Relaxed structures: NaCoO2

A uniaxial stress strained NaCoO2 along [001]. Positive strain is tensile. Indices refer to the conventional cell of the ordered crystal (Pmmn). The atoms and the rest of the lattice relaxed, so that the only stress is the imposed one.

NaCoO2 (Pmmn), -1% uniaxial strain along [001], spin-polarized, relaxed in PBE (GPAW):
{"group": "Pmmn", "origin": 2, "cell": {"a": 2.851, "b": 4.839, "c": 6.168}, "sites": [["Co", "2b", 0.25, 0.75, 0.1233], ["Na", "2b", 0.25, 0.75, 0.627], ["O", "2a", 0.25, 0.25, 0.079], ["O", "2a", 0.25, 0.25, 0.6779]]}

NaCoO2 (Pmmn), +1% uniaxial strain along [001], spin-polarized, relaxed in PBE (GPAW):
{"group": "Pmmn", "origin": 2, "cell": {"a": 2.841, "b": 4.8, "c": 6.293}, "sites": [["Co", "2b", 0.25, 0.75, 0.1232], ["Na", "2b", 0.25, 0.75, 0.6285], ["O", "2a", 0.25, 0.25, 0.0768], ["O", "2a", 0.25, 0.25, 0.6799]]}

NaCoO2 (Pmmn), +2% uniaxial strain along [001], spin-polarized, relaxed in PBE (GPAW):
{"group": "Pmmn", "origin": 2, "cell": {"a": 2.836, "b": 4.782, "c": 6.355}, "sites": [["Co", "2b", 0.25, 0.75, 0.123], ["Na", "2b", 0.25, 0.75, 0.6294], ["O", "2a", 0.25, 0.25, 0.0757], ["O", "2a", 0.25, 0.25, 0.681]]}

NaCoO2 (Pmmn), +2% uniaxial strain along [001], other dimensions held, spin-polarized, relaxed in PBE (GPAW):
{"group": "Pmmn", "origin": 2, "cell": {"a": 2.846, "b": 4.819, "c": 6.355}, "sites": [["Co", "2b", 0.25, 0.75, 0.123], ["Na", "2b", 0.25, 0.75, 0.6299], ["O", "2a", 0.25, 0.25, 0.0752], ["O", "2a", 0.25, 0.25, 0.6815]]}
